Relaxed structures: Li3P

In strained Li3P, one P atom in 18 was replaced by Si, As or Sn. All runs used one cell of 72 atoms, in which the atoms and the lattice normal to the strained plane relaxed.

Li3P (P63/mmc), under +2% of biaxial strain in the (0001) plane, relaxed in PBEsol:
{"group": "P6_3/mmc", "cell": {"a": 4.314, "c": 7.496}, "sites": [["Li", "2b", 0, 0, 0.25], ["Li", "4f", "1/3", "2/3", 0.0827], ["P", "2d", "1/3", "2/3", 0.75]]}

Si substituting for P in Li3P (P63/mmc), under +2% of biaxial strain in the (0001) plane, 1 in 18, spin-polarized, relaxed in PBEsol:
{"group": "R3m", "cell": {"a": 12.942, "c": 22.589}, "sites": [["Li", "3a", 0, 0, 0.0819], ["Li", "3a", 0, 0, 0.1922], ["Li", "3a", 0, 0, 0.4188], ["Li", "3a", 0, 0, 0.5288], ["Li", "3a", 0, 0, 0.7504], ["Li", "3a", 0, 0, 0.8611], ["Li", "9b", 0.1059, 0.5529, 0.972], ["Li", "9b", 0.1108, 0.2216, 0.1406], ["Li", "9b", 0.1108, 0.2217, 0.6389], ["Li", "9b", 0.1109, 0.2219, 0.4702], ["Li", "9b", 0.111, 0.222, 0.9724], ["Li", "9b", 0.1111, 0.2222, 0.806], ["Li", "9b", 0.2212, 0.1106, 0.6953], ["Li", "9b", 0.2213, 0.1107, 0.5835], ["Li", "9b", 0.2218, 0.1109, 0.9162], ["Li", "9b", 0.2219, 0.4439, 0.9153], ["Li", "9b", 0.222, 0.444, 0.6941], ["Li", "9b", 0.2222, 0.4444, 0.029], ["Li", "18c", 0.0005, 0.332, 0.5279], ["Li", "18c", 0.0023, 0.3348, 0.7499], ["P", "3a", 0, 0, 0.6395], ["P", "3a", 0, 0, 0.9716], ["P", "9b", 0.2217, 0.4434, 0.1401], ["P", "9b", 0.2218, 0.4435, 0.8043], ["P", "9b", 0.2221, 0.1111, 0.8056], ["P", "18c", 0.0015, 0.3337, 0.6389], ["Si", "3a", 0, 0, 0.3055]]}

As substituting for P in Li3P (P63/mmc), under +2% of biaxial strain in the (0001) plane, 1 in 18, relaxed in PBEsol:
{"group": "R3m", "cell": {"a": 12.942, "c": 22.527}, "sites": [["As", "3a", 0, 0, 0.3055], ["Li", "3a", 0, 0, 0.0822], ["Li", "3a", 0, 0, 0.1926], ["Li", "3a", 0, 0, 0.4184], ["Li", "3a", 0, 0, 0.5286], ["Li", "3a", 0, 0, 0.7502], ["Li", "3a", 0, 0, 0.8613], ["Li", "9b", 0.1073, 0.5537, 0.9723], ["Li", "9b", 0.1108, 0.2217, 0.9722], ["Li", "9b", 0.111, 0.5555, 0.1386], ["Li", "9b", 0.111, 0.5555, 0.8055], ["Li", "9b", 0.111, 0.5555, 0.3055], ["Li", "9b", 0.1111, 0.5555, 0.4726], ["Li", "9b", 0.2209, 0.1104, 0.6948], ["Li", "9b", 0.2213, 0.4427, 0.0283], ["Li", "9b", 0.2214, 0.4428, 0.9161], ["Li", "9b", 0.2214, 0.1107, 0.5833], ["Li", "9b", 0.222, 0.4439, 0.6944], ["Li", "9b", 0.2221, 0.4442, 0.5831], ["Li", "18c", 0.0004, 0.3344, 0.4165], ["Li", "18c", 0.0008, 0.334, 0.1946], ["P", "3a", 0, 0, 0.6392], ["P", "3a", 0, 0, 0.9719], ["P", "9b", 0.2221, 0.4443, 0.8052], ["P", "9b", 0.2222, 0.1111, 0.8055], ["P", "9b", 0.2222, 0.4444, 0.1393], ["P", "18c", 0.0009, 0.3336, 0.6389]]}

Sn substituting for P in Li3P (P63/mmc), under +2% of biaxial strain in the (0001) plane, 1 in 18, relaxed in PBEsol:
{"group": "R3m", "cell": {"a": 12.942, "c": 22.686}, "sites": [["Li", "3a", 0, 0, 0.0801], ["Li", "3a", 0, 0, 0.1878], ["Li", "3a", 0, 0, 0.423], ["Li", "3a", 0, 0, 0.5301], ["Li", "3a", 0, 0, 0.7513], ["Li", "3a", 0, 0, 0.8611], ["Li", "9b", 0.0972, 0.5486, 0.9721], ["Li", "9b", 0.1102, 0.2204, 0.9724], ["Li", "9b", 0.1109, 0.2218, 0.6388], ["Li", "9b", 0.1109, 0.2218, 0.1407], ["Li", "9b", 0.111, 0.5555, 0.4737], ["Li", "9b", 0.111, 0.2221, 0.4689], ["Li", "9b", 0.2179, 0.109, 0.6958], ["Li", "9b", 0.2191, 0.4382, 0.9142], ["Li", "9b", 0.2191, 0.1096, 0.5838], ["Li", "9b", 0.2193, 0.4385, 0.0301], ["Li", "9b", 0.2216, 0.4431, 0.6936], ["Li", "9b", 0.2218, 0.1109, 0.916], ["Li", "18c", 0.0007, 0.3299, 0.5278], ["Li", "18c", 0.0041, 0.3338, 0.75], ["P", "3a", 0, 0, 0.6403], ["P", "3a", 0, 0, 0.9708], ["P", "9b", 0.2215, 0.4431, 0.8035], ["P", "9b", 0.2217, 0.4435, 0.141], ["P", "9b", 0.222, 0.111, 0.8056], ["P", "18c", 0.0035, 0.3346, 0.6389], ["Sn", "3a", 0, 0, 0.3055]]}
